Relaxed structures: Nb5In2

Films of Nb5In2 with (100) faces were cut to different thicknesses. Each has the bulk's composition, and bare surfaces. Indices refer to the conventional cell of the ordered crystal (C2/m). On the tetragonal axes of the simpler crystal in which Nb and In aren't told apart, (100) is of the type {210}. The in-plane lattice was held at the bulk's, and all atoms relaxed.

The (100) surface of Nb5In2 (C2/m), 5.0 Å film, relaxed in r2SCAN:
7
Lattice="3.565 0 0 0 7.4507 0 0 0 16.9265" pbc="T T F"
Nb 0 5.828 6.705
In 0 1.507 7.226
Nb 1.783 3.906 7.416
Nb 1.783 6.91 8.463
Nb 1.783 2.465 9.51
In 0 4.863 9.701
Nb 0 0.542 10.222

The (100) surface of Nb5In2 (C2/m), 5.0 Å film, relaxed in PBEsol:
7
Lattice="3.5223 0 0 0 7.4029 0 0 0 16.9265" pbc="T T F"
Nb 0 5.804 6.72
In 0 1.498 7.222
Nb 1.761 3.887 7.43
Nb 1.761 6.866 8.463
Nb 1.761 2.442 9.496
In 0 4.832 9.704
Nb 0 0.526 10.206

The (100) surface of Nb5In2 (C2/m), 14.9 Å film, relaxed in r2SCAN:
21
Lattice="3.565 0 0 0 7.4507 0 0 0 26.8537" pbc="T T F"
Nb 0 5.782 6.62
Nb 1.783 3.827 7.272
In 0 1.511 7.389
Nb 1.783 6.843 8.354
In 0 4.753 9.369
Nb 1.783 2.458 9.816
Nb 0 0.25 10.369
Nb 1.783 5.619 11.476
Nb 0 3.367 11.964
In 1.783 1.112 12.6
Nb 0 6.37 13.427
In 1.783 4.178 14.254
Nb 0 1.923 14.89
Nb 1.783 7.122 15.377
Nb 0 5.04 16.485
Nb 1.783 2.832 17.038
In 0 0.537 17.485
Nb 1.783 5.898 18.499
In 0 3.779 19.465
Nb 1.783 1.463 19.582
Nb 0 6.958 20.234

The (100) surface of Nb5In2 (C2/m), 14.9 Å film, relaxed in PBEsol:
21
Lattice="3.5223 0 0 0 7.4029 0 0 0 26.8537" pbc="T T F"
Nb 0 5.721 6.68
Nb 1.761 3.778 7.342
In 0 1.47 7.414
Nb 1.761 6.779 8.402
In 0 4.706 9.412
Nb 1.761 2.421 9.833
Nb 0 0.239 10.384
Nb 1.761 5.569 11.5
Nb 0 3.334 11.987
In 1.761 1.095 12.602
Nb 0 6.329 13.427
In 1.761 4.161 14.251
Nb 0 1.922 14.867
Nb 1.761 7.089 15.354
Nb 0 5.017 16.469
Nb 1.761 2.835 17.02
In 0 0.55 17.442
Nb 1.761 5.88 18.452
In 0 3.786 19.44
Nb 1.761 1.478 19.512
Nb 0 6.938 20.174
